Relaxed structures: NbMoSe4

In NbMoSe4, every Se atom was replaced by S or Te. Each began in the structure of NbMoSe4, and the atoms and the lattice relaxed within its symmetry.

NbMoSe4 (Cm), relaxed in r2SCAN+rVV10 (our DFT code):
{"group": "Cm", "cell": {"a": 12.892, "b": 3.394, "c": 5.882, "beta": 98.83}, "sites": [["Mo", "2a", 0.4996, 0.5, 0.9943], ["Nb", "2a", 0.4995, 0, 0.5062], ["Se", "2a", 0.1273, 0.5, 0.2055], ["Se", "2a", 0.1313, 0, 0.7143], ["Se", "2a", 0.3681, 0.5, 0.6259], ["Se", "2a", 0.3722, 0, 0.1198]]}

NbMoSe4 (Cm), relaxed in rVV10 (our DFT code):
{"group": "Cm", "cell": {"a": 12.944, "b": 3.44, "c": 5.964, "beta": 98.9}, "sites": [["Mo", "2a", 0.4995, 0.5, 0.9955], ["Nb", "2a", 0.4995, 0, 0.5047], ["Se", "2a", 0.1295, 0.5, 0.2064], ["Se", "2a", 0.1329, 0, 0.7146], ["Se", "2a", 0.3665, 0.5, 0.6253], ["Se", "2a", 0.3701, 0, 0.1194]]}

NbMoSe4 (Cm), relaxed in rev-vdW-DF2 (CP2K):
{"group": "Cm", "cell": {"a": 12.978, "b": 3.412, "c": 5.905, "beta": 98.75}, "sites": [["Mo", "2a", 0.0004, 0, 0.0056], ["Nb", "2a", 0.0005, 0.5, 0.4941], ["Se", "2a", 0.1294, 0.5, 0.8801], ["Se", "2a", 0.1334, 0, 0.3746], ["Se", "2a", 0.3672, 0.5, 0.2858], ["Se", "2a", 0.3711, 0, 0.7938]]}

NbMoS4 (Cm), relaxed in r2SCAN+rVV10 (our DFT code):
{"group": "Cm", "cell": {"a": 12.247, "b": 3.266, "c": 5.668, "beta": 98.94}, "sites": [["Mo", "2a", 0.4996, 0.5, 0.9966], ["Nb", "2a", 0.4995, 0, 0.5043], ["S", "2a", 0.1258, 0.5, 0.2038], ["S", "2a", 0.1285, 0, 0.7143], ["S", "2a", 0.371, 0.5, 0.6277], ["S", "2a", 0.3737, 0, 0.1192]]}

NbMoS4 (Cm), relaxed in rVV10 (our DFT code):
{"group": "Cm", "cell": {"a": 12.253, "b": 3.304, "c": 5.734, "beta": 99.08}, "sites": [["Mo", "2a", 0.0005, 0, 0.003], ["Nb", "2a", 0.0005, 0.5, 0.4964], ["S", "2a", 0.1282, 0.5, 0.8812], ["S", "2a", 0.1306, 0, 0.3733], ["S", "2a", 0.3698, 0.5, 0.2851], ["S", "2a", 0.3724, 0, 0.795]]}

NbMoS4 (Cm), relaxed in rev-vdW-DF2 (CP2K):
{"group": "Cm", "cell": {"a": 12.159, "b": 3.272, "c": 5.673, "beta": 99.0}, "sites": [["Mo", "2a", 0.4995, 0.5, 0.997], ["Nb", "2a", 0.4995, 0, 0.5033], ["S", "2a", 0.1289, 0.5, 0.2052], ["S", "2a", 0.1313, 0, 0.7151], ["S", "2a", 0.3681, 0.5, 0.6267], ["S", "2a", 0.3706, 0, 0.1186]]}

NbMoTe4 (Cm), relaxed in r2SCAN+rVV10 (our DFT code):
{"group": "Cm", "cell": {"a": 13.86, "b": 3.637, "c": 6.282, "beta": 98.76}, "sites": [["Mo", "2a", 0.4995, 0.5, 0.9883], ["Nb", "2a", 0.4995, 0, 0.5119], ["Te", "2a", 0.1268, 0.5, 0.2057], ["Te", "2a", 0.1343, 0, 0.715], ["Te", "2a", 0.365, 0.5, 0.6244], ["Te", "2a", 0.3728, 0, 0.1207]]}

NbMoTe4 (Cm), relaxed in rVV10 (our DFT code):
{"group": "Cm", "cell": {"a": 13.973, "b": 3.69, "c": 6.372, "beta": 98.81}, "sites": [["Mo", "2a", 0.4995, 0.5, 0.9896], ["Nb", "2a", 0.4995, 0, 0.5106], ["Te", "2a", 0.1282, 0.5, 0.2064], ["Te", "2a", 0.135, 0, 0.715], ["Te", "2a", 0.3643, 0.5, 0.6238], ["Te", "2a", 0.3714, 0, 0.1205]]}

NbMoTe4 (Cm), relaxed in rev-vdW-DF2 (CP2K):
{"group": "Cm", "cell": {"a": 14.043, "b": 3.684, "c": 6.357, "beta": 98.7}, "sites": [["Mo", "2a", 0.4995, 0.5, 0.9902], ["Nb", "2a", 0.4995, 0, 0.5101], ["Te", "2a", 0.1277, 0.5, 0.2059], ["Te", "2a", 0.1338, 0, 0.7145], ["Te", "2a", 0.3655, 0.5, 0.6246], ["Te", "2a", 0.372, 0, 0.1208]]}

NbMoS4 (Cm), held on the lattice of NbMoSe4, relaxed in r2SCAN+rVV10 (our DFT code):
{"group": "Cm", "cell": {"a": 12.893, "b": 3.394, "c": 5.882, "beta": 98.82}, "sites": [["Mo", "2a", 0.4996, 0.5, 0.9967], ["Nb", "2a", 0.4996, 0, 0.5046], ["S", "2a", 0.1167, 0.5, 0.2], ["S", "2a", 0.1191, 0, 0.7119], ["S", "2a", 0.3803, 0.5, 0.6315], ["S", "2a", 0.3827, 0, 0.1213]]}

NbMoS4 (Cm), held on the lattice of NbMoSe4, relaxed in rVV10 (our DFT code):
{"group": "Cm", "cell": {"a": 12.941, "b": 3.44, "c": 5.964, "beta": 98.89}, "sites": [["Mo", "2a", 0.4996, 0.5, 0.997], ["Nb", "2a", 0.4996, 0, 0.5042], ["S", "2a", 0.118, 0.5, 0.2007], ["S", "2a", 0.1202, 0, 0.7118], ["S", "2a", 0.3792, 0.5, 0.6308], ["S", "2a", 0.3814, 0, 0.1214]]}

NbMoS4 (Cm), held on the lattice of NbMoSe4, relaxed in rev-vdW-DF2 (CP2K):
{"group": "Cm", "cell": {"a": 12.977, "b": 3.412, "c": 5.906, "beta": 98.76}, "sites": [["Mo", "2a", 0.4996, 0.5, 0.9969], ["Nb", "2a", 0.4996, 0, 0.5042], ["S", "2a", 0.1177, 0.5, 0.2004], ["S", "2a", 0.1199, 0, 0.7118], ["S", "2a", 0.3795, 0.5, 0.6313], ["S", "2a", 0.3817, 0, 0.1214]]}
